Relaxed structures: In2Ga2As3Sb

In In2Ga2As3Sb, every As atom was replaced by N or P. Each began in the structure of In2Ga2As3Sb, and the atoms and the lattice relaxed within its symmetry.

In2Ga2As3Sb (R3m), relaxed in r2SCAN (our DFT code):
{"group": "R3m", "cell": {"a": 4.25, "c": 41.701}, "sites": [["As", "3a", 0, 0, 0.1878], ["As", "3a", 0, 0, 0.4354], ["As", "3a", 0, 0, 0.9398], ["Ga", "3a", 0, 0, 0.751], ["Ga", "3a", 0, 0, 0.9986], ["In", "3a", 0, 0, 0.2511], ["In", "3a", 0, 0, 0.499], ["Sb", "3a", 0, 0, 0.6873]]}

In2Ga2As3Sb (R3m), relaxed in PBEsol (our DFT code):
{"group": "R3m", "cell": {"a": 4.236, "c": 41.568}, "sites": [["As", "3a", 0, 0, 0.0602], ["As", "3a", 0, 0, 0.5647], ["As", "3a", 0, 0, 0.8122], ["Ga", "3a", 0, 0, 0.0014], ["Ga", "3a", 0, 0, 0.2488], ["In", "3a", 0, 0, 0.5011], ["In", "3a", 0, 0, 0.749], ["Sb", "3a", 0, 0, 0.3125]]}

In2Ga2As3Sb (R3m), relaxed in HSE06 (our DFT code):
{"group": "R3m", "cell": {"a": 4.253, "c": 41.724}, "sites": [["As", "3a", 0, 0, 0.0603], ["As", "3a", 0, 0, 0.5645], ["As", "3a", 0, 0, 0.8122], ["Ga", "3a", 0, 0, 0.0015], ["Ga", "3a", 0, 0, 0.249], ["In", "3a", 0, 0, 0.5009], ["In", "3a", 0, 0, 0.749], ["Sb", "3a", 0, 0, 0.3127]]}

In2Ga2As3Sb (R3m), relaxed in vdW-DF-C09 (SIESTA):
{"group": "R3m", "cell": {"a": 4.268, "c": 41.861}, "sites": [["As", "3a", 0, 0, 0.1877], ["As", "3a", 0, 0, 0.4354], ["As", "3a", 0, 0, 0.9397], ["Ga", "3a", 0, 0, 0.7513], ["Ga", "3a", 0, 0, 0.9986], ["In", "3a", 0, 0, 0.2509], ["In", "3a", 0, 0, 0.4989], ["Sb", "3a", 0, 0, 0.6874]]}

In2Ga2N3Sb (R3m), relaxed in PBEsol (our DFT code):
{"group": "R3m", "cell": {"a": 3.554, "c": 37.43}, "sites": [["Ga", "3a", 0, 0, 0.0173], ["Ga", "3a", 0, 0, 0.235], ["In", "3a", 0, 0, 0.4975], ["In", "3a", 0, 0, 0.7544], ["N", "3a", 0, 0, 0.068], ["N", "3a", 0, 0, 0.5568], ["N", "3a", 0, 0, 0.8118], ["Sb", "3a", 0, 0, 0.3092]]}

In2Ga2N3Sb (R3m), relaxed in HSE06 (our DFT code):
{"group": "R3m", "cell": {"a": 3.564, "c": 37.438}, "sites": [["Ga", "3a", 0, 0, 0.0174], ["Ga", "3a", 0, 0, 0.2349], ["In", "3a", 0, 0, 0.4972], ["In", "3a", 0, 0, 0.7543], ["N", "3a", 0, 0, 0.0681], ["N", "3a", 0, 0, 0.5565], ["N", "3a", 0, 0, 0.8117], ["Sb", "3a", 0, 0, 0.3098]]}

In2Ga2N3Sb (R3m), relaxed in vdW-DF-C09 (SIESTA):
{"group": "R3m", "cell": {"a": 3.605, "c": 37.711}, "sites": [["Ga", "3a", 0, 0, 0.7651], ["Ga", "3a", 0, 0, 0.983], ["In", "3a", 0, 0, 0.2457], ["In", "3a", 0, 0, 0.5025], ["N", "3a", 0, 0, 0.1881], ["N", "3a", 0, 0, 0.4431], ["N", "3a", 0, 0, 0.932], ["Sb", "3a", 0, 0, 0.6906]]}

In2Ga2P3Sb (R3m), relaxed in HSE06 (our DFT code):
{"group": "R3m", "cell": {"a": 4.14, "c": 40.638}, "sites": [["Ga", "3a", 0, 0, 0.0034], ["Ga", "3a", 0, 0, 0.2473], ["In", "3a", 0, 0, 0.5004], ["In", "3a", 0, 0, 0.7494], ["P", "3a", 0, 0, 0.0614], ["P", "3a", 0, 0, 0.5634], ["P", "3a", 0, 0, 0.8122], ["Sb", "3a", 0, 0, 0.3126]]}

In2Ga2P3Sb (R3m), relaxed in vdW-DF-C09 (SIESTA):
{"group": "R3m", "cell": {"a": 4.157, "c": 40.802}, "sites": [["Ga", "3a", 0, 0, 0.753], ["Ga", "3a", 0, 0, 0.9966], ["In", "3a", 0, 0, 0.2505], ["In", "3a", 0, 0, 0.4995], ["P", "3a", 0, 0, 0.1877], ["P", "3a", 0, 0, 0.4364], ["P", "3a", 0, 0, 0.9386], ["Sb", "3a", 0, 0, 0.6876]]}

In2Ga2P3Sb (R3m), held on the lattice of In2Ga2As3Sb, relaxed in r2SCAN (our DFT code):
{"group": "R3m", "cell": {"a": 4.25, "c": 41.701}, "sites": [["Ga", "3a", 0, 0, 0.0035], ["Ga", "3a", 0, 0, 0.2475], ["In", "3a", 0, 0, 0.5002], ["In", "3a", 0, 0, 0.7493], ["P", "3a", 0, 0, 0.0612], ["P", "3a", 0, 0, 0.5632], ["P", "3a", 0, 0, 0.8121], ["Sb", "3a", 0, 0, 0.313]]}

In2Ga2P3Sb (R3m), held on the lattice of In2Ga2As3Sb, relaxed in PBEsol (our DFT code):
{"group": "R3m", "cell": {"a": 4.236, "c": 41.567}, "sites": [["Ga", "3a", 0, 0, 0.7528], ["Ga", "3a", 0, 0, 0.9964], ["In", "3a", 0, 0, 0.2506], ["In", "3a", 0, 0, 0.4998], ["P", "3a", 0, 0, 0.1879], ["P", "3a", 0, 0, 0.4368], ["P", "3a", 0, 0, 0.9386], ["Sb", "3a", 0, 0, 0.6871]]}

In2Ga2P3Sb (R3m), held on the lattice of In2Ga2As3Sb, relaxed in HSE06 (our DFT code):
{"group": "R3m", "cell": {"a": 4.253, "c": 41.724}, "sites": [["Ga", "3a", 0, 0, 0.0035], ["Ga", "3a", 0, 0, 0.2475], ["In", "3a", 0, 0, 0.5001], ["In", "3a", 0, 0, 0.7493], ["P", "3a", 0, 0, 0.0614], ["P", "3a", 0, 0, 0.5631], ["P", "3a", 0, 0, 0.8121], ["Sb", "3a", 0, 0, 0.313]]}

In2Ga2P3Sb (R3m), held on the lattice of In2Ga2As3Sb, relaxed in vdW-DF-C09 (SIESTA):
{"group": "R3m", "cell": {"a": 4.268, "c": 41.863}, "sites": [["Ga", "3a", 0, 0, 0.0035], ["Ga", "3a", 0, 0, 0.2472], ["In", "3a", 0, 0, 0.5002], ["In", "3a", 0, 0, 0.7494], ["P", "3a", 0, 0, 0.0615], ["P", "3a", 0, 0, 0.5632], ["P", "3a", 0, 0, 0.8122], ["Sb", "3a", 0, 0, 0.3128]]}
